Relaxed structures: ZrTa5C6

In ZrTa5C6, every Zr atom was replaced by Ti, Nb or Hf. Each began in the structure of ZrTa5C6, and the atoms and the lattice relaxed within its symmetry.

ZrTa5C6 (P-3m1), relaxed in rSCAN (GPAW):
{"group": "P-3m1", "cell": {"a": 3.177, "c": 15.577}, "sites": [["C", "2c", 0, 0, 0.2538], ["C", "2d", "1/3", "2/3", 0.4179], ["C", "2d", "1/3", "2/3", 0.9094], ["Ta", "1b", 0, 0, 0.5], ["Ta", "2d", "1/3", "2/3", 0.171], ["Ta", "2d", "1/3", "2/3", 0.6645], ["Zr", "1a", 0, 0, 0]]}

TiTa5C6 (P-3m1), relaxed in rSCAN (GPAW):
{"group": "P-3m1", "cell": {"a": 3.141, "c": 15.357}, "sites": [["C", "2c", 0, 0, 0.2481], ["C", "2d", "1/3", "2/3", 0.416], ["C", "2d", "1/3", "2/3", 0.9187], ["Ta", "1b", 0, 0, 0.5], ["Ta", "2d", "1/3", "2/3", 0.1633], ["Ta", "2d", "1/3", "2/3", 0.668], ["Ti", "1a", 0, 0, 0]]}

NbTa5C6 (P-3m1), relaxed in rSCAN (GPAW):
{"group": "P-3m1", "cell": {"a": 3.152, "c": 15.472}, "sites": [["C", "2c", 0, 0, 0.2501], ["C", "2d", "1/3", "2/3", 0.4168], ["C", "2d", "1/3", "2/3", 0.9153], ["Nb", "1a", 0, 0, 0], ["Ta", "1b", 0, 0, 0.5], ["Ta", "2d", "1/3", "2/3", 0.1664], ["Ta", "2d", "1/3", "2/3", 0.6663]]}

HfTa5C6 (P-3m1), relaxed in rSCAN (GPAW):
{"group": "P-3m1", "cell": {"a": 3.172, "c": 15.539}, "sites": [["C", "2c", 0, 0, 0.2529], ["C", "2d", "1/3", "2/3", 0.4176], ["C", "2d", "1/3", "2/3", 0.9115], ["Hf", "1a", 0, 0, 0], ["Ta", "1b", 0, 0, 0.5], ["Ta", "2d", "1/3", "2/3", 0.1701], ["Ta", "2d", "1/3", "2/3", 0.6653]]}
